Relaxed structures: InAl3As4

A uniaxial stress strained InAl3As4 along [001]. Positive strain is tensile. Indices refer to the conventional cell of the ordered crystal (Cm). On the cubic axes of the simpler crystal in which Al and In aren't told apart, [001] is of the type <211>. The atoms and the rest of the lattice relaxed, so that the only stress is the imposed one.

InAl3As4 (Cm), -2% uniaxial strain along [001], relaxed in PBEsol (GPAW):
{"group": "Cm", "cell": {"a": 13.608, "b": 4.118, "c": 6.934, "beta": 100.34}, "sites": [["Al", "2a", 0.0023, 0.5, 0.5058], ["Al", "2a", 0.2496, 0, 0.7518], ["Al", "2a", 0.4978, 0.5, 0.9957], ["As", "2a", 0.0528, 0.5, 0.1826], ["As", "2a", 0.0653, 0, 0.6875], ["As", "2a", 0.3141, 0.5, 0.9218], ["As", "2a", 0.3195, 0, 0.4544], ["In", "2a", 0.2487, 0.5, 0.2505]]}

InAl3As4 (Cm), -1% uniaxial strain along [001], relaxed in PBEsol (GPAW):
{"group": "Cm", "cell": {"a": 13.578, "b": 4.102, "c": 7.005, "beta": 100.17}, "sites": [["Al", "2a", 0.0024, 0.5, 0.5053], ["Al", "2a", 0.2497, 0, 0.7511], ["Al", "2a", 0.498, 0.5, 0.9955], ["As", "2a", 0.0527, 0.5, 0.1833], ["As", "2a", 0.0651, 0, 0.688], ["As", "2a", 0.314, 0.5, 0.9224], ["As", "2a", 0.3192, 0, 0.4546], ["In", "2a", 0.249, 0.5, 0.2497]]}

InAl3As4 (Cm), +1% uniaxial strain along [001], relaxed in PBEsol (GPAW):
{"group": "Cm", "cell": {"a": 13.517, "b": 4.073, "c": 7.146, "beta": 99.89}, "sites": [["Al", "2a", 0.0015, 0, 0.0047], ["Al", "2a", 0.2499, 0.5, 0.2501], ["Al", "2a", 0.4974, 0, 0.4955], ["As", "2a", 0.1814, 0.5, 0.5451], ["As", "2a", 0.1862, 0, 0.0765], ["As", "2a", 0.4354, 0.5, 0.3111], ["As", "2a", 0.4477, 0, 0.8154], ["In", "2a", 0.2504, 0, 0.7517]]}

InAl3As4 (Cm), +2% uniaxial strain along [001], relaxed in PBEsol (GPAW):
{"group": "Cm", "cell": {"a": 13.486, "b": 4.06, "c": 7.217, "beta": 99.78}, "sites": [["Al", "2a", 0.0012, 0, 0.0048], ["Al", "2a", 0.2498, 0.5, 0.2507], ["Al", "2a", 0.4973, 0, 0.4959], ["As", "2a", 0.1817, 0.5, 0.5449], ["As", "2a", 0.1864, 0, 0.076], ["As", "2a", 0.4356, 0.5, 0.3107], ["As", "2a", 0.4478, 0, 0.8148], ["In", "2a", 0.2502, 0, 0.7523]]}

InAl3As4 (Cm), +2% uniaxial strain along [001], other dimensions held, relaxed in PBEsol (GPAW):
{"group": "Cm", "cell": {"a": 13.556, "b": 4.087, "c": 7.217, "beta": 100.22}, "sites": [["Al", "2a", 0.0013, 0, 0.0048], ["Al", "2a", 0.2497, 0.5, 0.2507], ["Al", "2a", 0.4974, 0, 0.4958], ["As", "2a", 0.1817, 0.5, 0.5449], ["As", "2a", 0.1864, 0, 0.076], ["As", "2a", 0.4356, 0.5, 0.3106], ["As", "2a", 0.4477, 0, 0.8149], ["In", "2a", 0.2501, 0, 0.7523]]}
